Relaxed structures: Y2H2ClI3

Superlattices of Y2H2ClI3 and Lu2H2ClI3 were built with (0001) interfaces. Each has n planes of Y and then n of Lu, and n was varied. Each stands free: its atoms and lattice relaxed, so the two kinds of layer share one in-plane lattice. The two pure crystals are given unstrained, in the same structure.

Y2H2ClI3 (P3m1), relaxed in rVV10 (our DFT code):
{"group": "P3m1", "cell": {"a": 3.958, "c": 14.758}, "sites": [["Cl", "1a", 0, 0, 0.3647], ["H", "1a", 0, 0, 0.0059], ["H", "1c", "2/3", "1/3", 0.4816], ["I", "1a", 0, 0, 0.626], ["I", "1c", "2/3", "1/3", 0.1523], ["I", "1c", "2/3", "1/3", 0.8595], ["Y", "1b", "1/3", "2/3", 0.0062], ["Y", "1b", "1/3", "2/3", 0.4783]]}

Y2H2ClI3 (P3m1), relaxed in LDA (VASP):
{"group": "P3m1", "cell": {"a": 3.85, "c": 14.398}, "sites": [["Cl", "1a", 0, 0, 0.3657], ["H", "1a", 0, 0, 0.0052], ["H", "1c", "2/3", "1/3", 0.4834], ["I", "1a", 0, 0, 0.6253], ["I", "1c", "2/3", "1/3", 0.1505], ["I", "1c", "2/3", "1/3", 0.86], ["Y", "1b", "1/3", "2/3", 0.0055], ["Y", "1b", "1/3", "2/3", 0.4788]]}

YLuH2ClI3 (P3m1), 1 + 1 superlattice, relaxed in rVV10 (our DFT code):
{"group": "P3m1", "cell": {"a": 3.919, "c": 14.739}, "sites": [["Cl", "1a", 0, 0, 0.3636], ["H", "1a", 0, 0, 0.0058], ["H", "1c", "2/3", "1/3", 0.4819], ["I", "1a", 0, 0, 0.627], ["I", "1c", "2/3", "1/3", 0.1497], ["I", "1c", "2/3", "1/3", 0.8619], ["Lu", "1b", "1/3", "2/3", 0.0061], ["Y", "1b", "1/3", "2/3", 0.4784]]}

YLuH2ClI3 (P3m1), 1 + 1 superlattice, relaxed in r2SCAN+D3(BJ) (our DFT code):
{"group": "P3m1", "cell": {"a": 3.885, "c": 14.832}, "sites": [["Cl", "1a", 0, 0, 0.3662], ["H", "1a", 0, 0, 0.0054], ["H", "1c", "2/3", "1/3", 0.4826], ["I", "1a", 0, 0, 0.6246], ["I", "1c", "2/3", "1/3", 0.1459], ["I", "1c", "2/3", "1/3", 0.865], ["Lu", "1b", "1/3", "2/3", 0.0057], ["Y", "1b", "1/3", "2/3", 0.4791]]}

YLuH2ClI3 (P3m1), 1 + 1 superlattice, relaxed in LDA (VASP):
{"group": "P3m1", "cell": {"a": 3.809, "c": 14.387}, "sites": [["Cl", "1a", 0, 0, 0.3645], ["H", "1a", 0, 0, 0.0051], ["H", "1c", "2/3", "1/3", 0.4838], ["I", "1a", 0, 0, 0.6264], ["I", "1c", "2/3", "1/3", 0.1475], ["I", "1c", "2/3", "1/3", 0.8629], ["Lu", "1b", "1/3", "2/3", 0.0054], ["Y", "1b", "1/3", "2/3", 0.4789]]}

YLuH2ClI3 (P3m1), 2 + 2 superlattice, relaxed in HSE06+D3 (VASP):
{"group": "P3m1", "cell": {"a": 3.887, "c": 30.434}, "sites": [["Cl", "1a", 0, 0, 0.1855], ["Cl", "1a", 0, 0, 0.6862], ["H", "1a", 0, 0, 0.0031], ["H", "1a", 0, 0, 0.5017], ["H", "1c", "2/3", "1/3", 0.2407], ["H", "1c", "2/3", "1/3", 0.7427], ["I", "1a", 0, 0, 0.3086], ["I", "1a", 0, 0, 0.8113], ["I", "1c", "2/3", "1/3", 0.0717], ["I", "1c", "2/3", "1/3", 0.4319], ["I", "1c", "2/3", "1/3", 0.5716], ["I", "1c", "2/3", "1/3", 0.9345], ["Lu", "1b", "1/3", "2/3", 0.0032], ["Lu", "1b", "1/3", "2/3", 0.2393], ["Y", "1b", "1/3", "2/3", 0.5018], ["Y", "1b", "1/3", "2/3", 0.7409]]}

YLuH2ClI3 (P3m1), 2 + 2 superlattice, relaxed in rVV10 (our DFT code):
{"group": "P3m1", "cell": {"a": 3.919, "c": 29.492}, "sites": [["Cl", "1a", 0, 0, 0.1824], ["Cl", "1a", 0, 0, 0.6827], ["H", "1a", 0, 0, 0.0037], ["H", "1a", 0, 0, 0.5022], ["H", "1c", "2/3", "1/3", 0.2398], ["H", "1c", "2/3", "1/3", 0.7418], ["I", "1a", 0, 0, 0.3111], ["I", "1a", 0, 0, 0.8144], ["I", "1c", "2/3", "1/3", 0.0756], ["I", "1c", "2/3", "1/3", 0.4285], ["I", "1c", "2/3", "1/3", 0.5759], ["I", "1c", "2/3", "1/3", 0.9318], ["Lu", "1b", "1/3", "2/3", 0.0038], ["Lu", "1b", "1/3", "2/3", 0.2385], ["Y", "1b", "1/3", "2/3", 0.5023], ["Y", "1b", "1/3", "2/3", 0.7401]]}

YLuH2ClI3 (P3m1), 2 + 2 superlattice, relaxed in r2SCAN+D3(BJ) (our DFT code):
{"group": "P3m1", "cell": {"a": 3.884, "c": 29.678}, "sites": [["Cl", "1a", 0, 0, 0.1839], ["Cl", "1a", 0, 0, 0.684], ["H", "1a", 0, 0, 0.0035], ["H", "1a", 0, 0, 0.502], ["H", "1c", "2/3", "1/3", 0.2401], ["H", "1c", "2/3", "1/3", 0.7421], ["I", "1a", 0, 0, 0.3097], ["I", "1a", 0, 0, 0.8131], ["I", "1c", "2/3", "1/3", 0.0737], ["I", "1c", "2/3", "1/3", 0.4299], ["I", "1c", "2/3", "1/3", 0.5742], ["I", "1c", "2/3", "1/3", 0.9333], ["Lu", "1b", "1/3", "2/3", 0.0036], ["Lu", "1b", "1/3", "2/3", 0.2388], ["Y", "1b", "1/3", "2/3", 0.5021], ["Y", "1b", "1/3", "2/3", 0.7404]]}

Lu2H2ClI3 (P3m1), relaxed in rVV10 (our DFT code):
{"group": "P3m1", "cell": {"a": 3.879, "c": 14.734}, "sites": [["Cl", "1a", 0, 0, 0.3655], ["H", "1a", 0, 0, 0.0058], ["H", "1c", "2/3", "1/3", 0.4816], ["I", "1a", 0, 0, 0.6249], ["I", "1c", "2/3", "1/3", 0.1507], ["I", "1c", "2/3", "1/3", 0.8611], ["Lu", "1b", "1/3", "2/3", 0.0062], ["Lu", "1b", "1/3", "2/3", 0.4788]]}

Lu2H2ClI3 (P3m1), relaxed in r2SCAN+D3(BJ) (our DFT code):
{"group": "P3m1", "cell": {"a": 3.84, "c": 14.812}, "sites": [["Cl", "1a", 0, 0, 0.3683], ["H", "1a", 0, 0, 0.0055], ["H", "1c", "2/3", "1/3", 0.4823], ["I", "1a", 0, 0, 0.6223], ["I", "1c", "2/3", "1/3", 0.147], ["I", "1c", "2/3", "1/3", 0.864], ["Lu", "1b", "1/3", "2/3", 0.0057], ["Lu", "1b", "1/3", "2/3", 0.4795]]}

Lu2H2ClI3 (P3m1), relaxed in LDA (VASP):
{"group": "P3m1", "cell": {"a": 3.765, "c": 14.388}, "sites": [["Cl", "1a", 0, 0, 0.3667], ["H", "1a", 0, 0, 0.0052], ["H", "1c", "2/3", "1/3", 0.4834], ["I", "1a", 0, 0, 0.6239], ["I", "1c", "2/3", "1/3", 0.1485], ["I", "1c", "2/3", "1/3", 0.862], ["Lu", "1b", "1/3", "2/3", 0.0055], ["Lu", "1b", "1/3", "2/3", 0.4793]]}
